Relaxed structures: Ga2AlAs3

A uniaxial stress strained Ga2AlAs3 along [010]. Positive strain is tensile. Indices refer to the conventional cell of the ordered crystal (Imm2). On the cubic axes of the simpler crystal in which Al and Ga aren't told apart, [010] is of the type <110>. The atoms and the rest of the lattice relaxed, so that the only stress is the imposed one.

Ga2AlAs3 (Imm2), relaxed in PBEsol+D3(BJ) (VASP):
{"group": "Imm2", "cell": {"a": 3.974, "b": 11.916, "c": 5.613}, "sites": [["Al", "2b", 0, 0.5, 0.9994], ["As", "2a", 0, 0, 0.2493], ["As", "4d", 0, 0.3332, 0.2505], ["Ga", "4d", 0, 0.1669, 0.0002]]}

Ga2AlAs3 (Imm2), relaxed in r2SCAN (GPAW):
{"group": "Imm2", "cell": {"a": 4.019, "b": 12.052, "c": 5.677}, "sites": [["Al", "2b", 0, 0.5, 0.9991], ["As", "2a", 0, 0, 0.2507], ["As", "4d", 0, 0.3336, 0.2498], ["Ga", "4d", 0, 0.1668, 0.0003]]}

Ga2AlAs3 (Imm2), -1.6% uniaxial strain along [010], relaxed in PBEsol (GPAW):
{"group": "Imm2", "cell": {"a": 4.027, "b": 11.878, "c": 5.726}, "sites": [["Al", "2b", 0, 0.5, 0.9979], ["As", "2a", 0, 0, 0.252], ["As", "4d", 0, 0.3338, 0.251], ["Ga", "4d", 0, 0.1669, 0.9991]]}

Ga2AlAs3 (Imm2), -1.6% uniaxial strain along [010], relaxed in PBEsol+D3(BJ) (VASP):
{"group": "Imm2", "cell": {"a": 3.975, "b": 11.725, "c": 5.656}, "sites": [["Al", "2b", 0, 0.5, 0.9979], ["As", "2a", 0, 0, 0.2503], ["As", "4d", 0, 0.3333, 0.2519], ["Ga", "4d", 0, 0.1671, 0.999]]}

Ga2AlAs3 (Imm2), -0.8% uniaxial strain along [010], relaxed in PBEsol (GPAW):
{"group": "Imm2", "cell": {"a": 4.026, "b": 11.974, "c": 5.705}, "sites": [["Al", "2b", 0, 0.5, 0.9986], ["As", "2a", 0, 0, 0.2515], ["As", "4d", 0, 0.3338, 0.2503], ["Ga", "4d", 0, 0.1668, 0.9997]]}

Ga2AlAs3 (Imm2), -0.8% uniaxial strain along [010], relaxed in PBEsol+D3(BJ) (VASP):
{"group": "Imm2", "cell": {"a": 3.974, "b": 11.82, "c": 5.635}, "sites": [["Al", "2b", 0, 0.5, 0.9986], ["As", "2a", 0, 0, 0.2498], ["As", "4d", 0, 0.3332, 0.2512], ["Ga", "4d", 0, 0.167, 0.9996]]}

Ga2AlAs3 (Imm2), +0.8% uniaxial strain along [010], relaxed in PBEsol (GPAW):
{"group": "Imm2", "cell": {"a": 4.024, "b": 12.167, "c": 5.662}, "sites": [["Al", "2b", 0, 0.5, 0], ["As", "2a", 0, 0, 0.2505], ["As", "4d", 0, 0.3336, 0.249], ["Ga", "4d", 0, 0.1667, 0.0008]]}

Ga2AlAs3 (Imm2), +0.8% uniaxial strain along [010], relaxed in PBEsol+D3(BJ) (VASP):
{"group": "Imm2", "cell": {"a": 3.973, "b": 12.011, "c": 5.591}, "sites": [["Al", "2b", 0, 0.5, 0.0001], ["As", "2a", 0, 0, 0.2488], ["As", "4d", 0, 0.3331, 0.2498], ["Ga", "4d", 0, 0.1668, 0.0007]]}

Ga2AlAs3 (Imm2), +1.6% uniaxial strain along [010], relaxed in PBEsol (GPAW):
{"group": "Imm2", "cell": {"a": 4.024, "b": 12.264, "c": 5.64}, "sites": [["Al", "2b", 0, 0.5, 0.0006], ["As", "2a", 0, 0, 0.25], ["As", "4d", 0, 0.3336, 0.2484], ["Ga", "4d", 0, 0.1667, 0.0013]]}

Ga2AlAs3 (Imm2), +1.6% uniaxial strain along [010], relaxed in PBEsol+D3(BJ) (VASP):
{"group": "Imm2", "cell": {"a": 3.973, "b": 12.106, "c": 5.568}, "sites": [["Al", "2b", 0, 0.5, 0.0008], ["As", "2a", 0, 0, 0.2484], ["As", "4d", 0, 0.333, 0.2491], ["Ga", "4d", 0, 0.1668, 0.0013]]}

Ga2AlAs3 (Imm2), +1.6% uniaxial strain along [010], relaxed in r2SCAN (GPAW):
{"group": "Imm2", "cell": {"a": 4.018, "b": 12.247, "c": 5.636}, "sites": [["Al", "2b", 0, 0.5, 0.0004], ["As", "2a", 0, 0, 0.2498], ["As", "4d", 0, 0.3335, 0.2486], ["Ga", "4d", 0, 0.1668, 0.0013]]}

Ga2AlAs3 (Imm2), +1.6% uniaxial strain along [010], other dimensions held, relaxed in PBEsol (GPAW):
{"group": "Imm2", "cell": {"a": 4.025, "b": 12.264, "c": 5.683}, "sites": [["Al", "2b", 0, 0.5, 0.0005], ["As", "2a", 0, 0, 0.25], ["As", "4d", 0, 0.3336, 0.2485], ["Ga", "4d", 0, 0.1667, 0.0013]]}

Ga2AlAs3 (Imm2), +1.6% uniaxial strain along [010], other dimensions held, relaxed in PBEsol+D3(BJ) (VASP):
{"group": "Imm2", "cell": {"a": 3.975, "b": 12.106, "c": 5.614}, "sites": [["Al", "2b", 0, 0.5, 0.0007], ["As", "2a", 0, 0, 0.2483], ["As", "4d", 0, 0.3331, 0.2492], ["Ga", "4d", 0, 0.1668, 0.0012]]}
